Relaxed structures: LiTl2GaF6

One point defect at a time was put into LiTl2GaF6: F vacancy; Tl vacancy. The perfect cell has 30 atoms. Its lattice was held, and the atoms relaxed.

LiTl2GaF6 (P-3m1), relaxed in PBEsol:
{"group": "P-3m1", "cell": {"a": 5.874, "c": 5.054}, "sites": [["F", "6i", 0.1477, 0.2953, 0.7313], ["Ga", "1b", 0, 0, 0.5], ["Li", "1a", 0, 0, 0], ["Tl", "2d", "1/3", "2/3", 0.2435]]}

LiTl2GaF6 (P-3m1), relaxed in r2SCAN+rVV10:
{"group": "P-3m1", "cell": {"a": 5.821, "c": 4.976}, "sites": [["F", "6i", 0.1482, 0.2964, 0.7336], ["Ga", "1b", 0, 0, 0.5], ["Li", "1a", 0, 0, 0], ["Tl", "2d", "1/3", "2/3", 0.2252]]}

A neutral F vacancy in LiTl2GaF6 (P-3m1), 30-atom cell, spin-polarized, relaxed in HSE06:
29
Lattice="6.0356 0 5.0845 -3.0178 5.227 5.0845 -3.0178 -5.227 5.0845" pbc="T T T"
Ga 0.015 0 2.455
F -1.263 -0.759 3.629
F 1.314 -0.756 3.607
F 0.041 1.492 3.633
Li -0.005 0.023 4.997
F 0.027 -1.486 6.345
F -1.312 0.727 6.341
F 1.263 0.783 6.343
F -3.058 3.77 6.337
F -1.731 -4.494 6.352
F 4.718 0.791 6.421
Tl 3.01 -1.801 6.664
Tl -3.152 -1.666 6.748
Tl 0.04 3.515 6.712
Ga -0.015 0.011 7.516
F -1.312 -0.749 8.68
F 1.287 -0.738 8.657
F -0.038 1.502 8.684
F 1.935 4.339 8.739
F 3.257 -3.883 8.754
Tl -0.102 -3.383 9.289
Tl 2.989 1.67 9.338
Tl -3.088 1.836 9.436
Li 2.77 -5.115 10.121
Li -0.096 0.064 10.066
F -0.059 -1.532 11.243
F 1.306 0.795 11.26
F -1.218 0.713 11.59
Ga 0.193 -0.126 12.583

A neutral F vacancy in LiTl2GaF6 (P-3m1), 30-atom cell, spin-polarized, relaxed in PBEsol:
29
Lattice="5.8743 0 5.0545 -2.9372 5.0873 5.0545 -2.9372 -5.0873 5.0545" pbc="T T T"
Ga 0.012 0.003 2.457
F -1.264 -0.773 3.637
F 1.322 -0.755 3.609
F 0.037 1.5 3.639
Li 0.006 0.015 4.986
Li 5.621 0.117 5.024
F -1.66 -4.328 6.317
F 0.007 -1.505 6.328
F -1.314 0.732 6.313
F 1.277 0.764 6.319
F -2.97 3.634 6.297
F 4.537 0.796 6.407
Tl 2.931 -1.757 6.572
Tl -3.013 -1.646 6.595
Tl 0.052 3.421 6.61
Ga -0.015 0.007 7.493
F 1.284 -0.752 8.648
F 3.119 -3.695 8.728
F -1.326 -0.747 8.657
F -0.026 1.508 8.66
F 1.8 4.217 8.712
Tl -0.07 -3.309 9.156
Tl 2.915 1.638 9.214
Tl -2.979 1.761 9.292
Li -0.077 0.05 10.031
F -0.043 -1.544 11.201
F 1.323 0.801 11.217
F -1.225 0.713 11.513
Ga 0.187 -0.118 12.542

A neutral F vacancy in LiTl2GaF6 (P-3m1), 30-atom cell, spin-polarized, relaxed in r2SCAN:
29
Lattice="5.8933 0 5.0176 -2.9467 5.1038 5.0176 -2.9467 -5.1038 5.0176" pbc="T T T"
Ga 0.005 0.001 2.461
F -1.266 -0.767 3.638
F 1.313 -0.763 3.598
F 0.041 1.49 3.632
Li 0.014 0.018 4.969
Li 5.632 0.12 5.003
F -1.685 -4.347 6.285
F 0.004 -1.497 6.302
F -1.307 0.736 6.292
F 1.276 0.763 6.298
F -2.992 3.65 6.276
Tl 2.934 -1.768 6.413
Tl -2.994 -1.661 6.401
F 4.552 0.791 6.382
Tl 0.062 3.431 6.481
Ga -0.012 0.009 7.464
F -1.314 -0.745 8.617
F 1.286 -0.743 8.612
F -0.023 1.506 8.623
F 3.079 -3.687 8.683
F 1.77 4.263 8.664
Tl -0.043 -3.337 9.024
Tl -2.984 1.749 9.136
Tl 2.93 1.657 9.093
Li -0.064 0.037 9.984
F -0.03 -1.538 11.162
F 1.324 0.795 11.174
F -1.213 0.706 11.44
Ga 0.187 -0.114 12.489

A neutral F vacancy in LiTl2GaF6 (P-3m1), 30-atom cell, spin-polarized, relaxed in r2SCAN+rVV10:
29
Lattice="5.8208 0 4.9756 -2.9104 5.041 4.9756 -2.9104 -5.041 4.9756" pbc="T T T"
Ga -0.003 0.001 2.476
F 1.311 -0.767 3.602
F 0.032 1.483 3.649
F -1.27 -0.769 3.656
Li 0.028 0.012 4.962
Li 5.554 0.116 4.995
Tl -2.917 -1.655 6.083
Tl 2.888 -1.743 6.192
F -1.661 -4.284 6.255
F 0 -1.497 6.285
F -1.301 0.745 6.279
F 1.283 0.758 6.282
Tl 0.067 3.384 6.294
F -2.96 3.583 6.256
F 4.469 0.784 6.363
Ga -0.006 0.008 7.444
F -1.305 -0.737 8.6
F 1.295 -0.74 8.591
F -0.011 1.509 8.598
F 1.676 4.23 8.633
F 2.975 -3.585 8.66
Tl -0.018 -3.324 8.819
Tl -2.938 1.676 8.89
Tl 2.917 1.674 8.913
Li -0.04 0.023 9.945
F -0.01 -1.536 11.134
F 1.334 0.79 11.142
F -1.211 0.705 11.36
Ga 0.176 -0.101 12.441

A neutral Tl vacancy in LiTl2GaF6 (P-3m1), 30-atom cell, spin-polarized, relaxed in HSE06:
{"group": "R3", "cell": {"a": 10.454, "c": 15.253}, "sites": [["F", "9b", 0.0004, 0.8054, 0.7644], ["F", "9b", 0.0318, 0.8514, 0.4402], ["F", "9b", 0.0345, 0.8063, 0.0944], ["F", "9b", 0.1279, 0.7768, 0.9209], ["F", "9b", 0.163, 0.8157, 0.5827], ["F", "9b", 0.1757, 0.7792, 0.2496], ["Ga", "9b", 0.0048, 0.6822, 0.5072], ["Li", "9b", 0.0046, 0.6405, 0.3382], ["Tl", "3a", 0, 0, 0.5434], ["Tl", "3a", 0, 0, 0.8892], ["Tl", "9b", 0.0221, 0.3447, 0.0409]]}

A neutral Tl vacancy in LiTl2GaF6 (P-3m1), 30-atom cell, spin-polarized, relaxed in PBEsol:
{"group": "R3", "cell": {"a": 10.175, "c": 15.163}, "sites": [["F", "9b", 0.0011, 0.8152, 0.0977], ["F", "9b", 0.0212, 0.8086, 0.4254], ["F", "9b", 0.0272, 0.8426, 0.7665], ["F", "9b", 0.1373, 0.7884, 0.2543], ["F", "9b", 0.1599, 0.8191, 0.9165], ["F", "9b", 0.1777, 0.7907, 0.5801], ["Ga", "9b", 0.0036, 0.6751, 0.8397], ["Li", "9b", 0.0063, 0.6853, 0.0047], ["Tl", "3a", 0, 0, 0.2303], ["Tl", "3a", 0, 0, 0.8742], ["Tl", "9b", 0.0063, 0.347, 0.0518]]}

A neutral Tl vacancy in LiTl2GaF6 (P-3m1), 30-atom cell, spin-polarized, relaxed in r2SCAN:
{"group": "R3", "cell": {"a": 10.208, "c": 15.053}, "sites": [["F", "9b", 0.0019, 0.5133, 0.5839], ["F", "9b", 0.0157, 0.8031, 0.4231], ["F", "9b", 0.0223, 0.8415, 0.7663], ["F", "9b", 0.1353, 0.7923, 0.2522], ["F", "9b", 0.1518, 0.6752, 0.7642], ["F", "9b", 0.1743, 0.7964, 0.5784], ["Ga", "9b", 0.0038, 0.676, 0.8391], ["Li", "9b", 0.0173, 0.6715, 0.6706], ["Tl", "3a", 0, 0, 0.2362], ["Tl", "3a", 0, 0, 0.8743], ["Tl", "9b", 0.001, 0.3205, 0.3904]]}

A neutral Tl vacancy in LiTl2GaF6 (P-3m1), 30-atom cell, spin-polarized, relaxed in r2SCAN+rVV10:
{"group": "R3", "cell": {"a": 10.082, "c": 14.927}, "sites": [["F", "9b", 0.0082, 0.5174, 0.2503], ["F", "9b", 0.0118, 0.805, 0.0878], ["F", "9b", 0.0165, 0.8384, 0.431], ["F", "9b", 0.1391, 0.7978, 0.9178], ["F", "9b", 0.1541, 0.6773, 0.4301], ["F", "9b", 0.1739, 0.804, 0.2444], ["Ga", "9b", 0.0014, 0.6731, 0.505], ["Li", "9b", 0.0178, 0.6813, 0.3371], ["Tl", "3a", 0, 0, 0.5429], ["Tl", "3a", 0, 0, 0.9094], ["Tl", "9b", 0.0156, 0.3442, 0.7285]]}
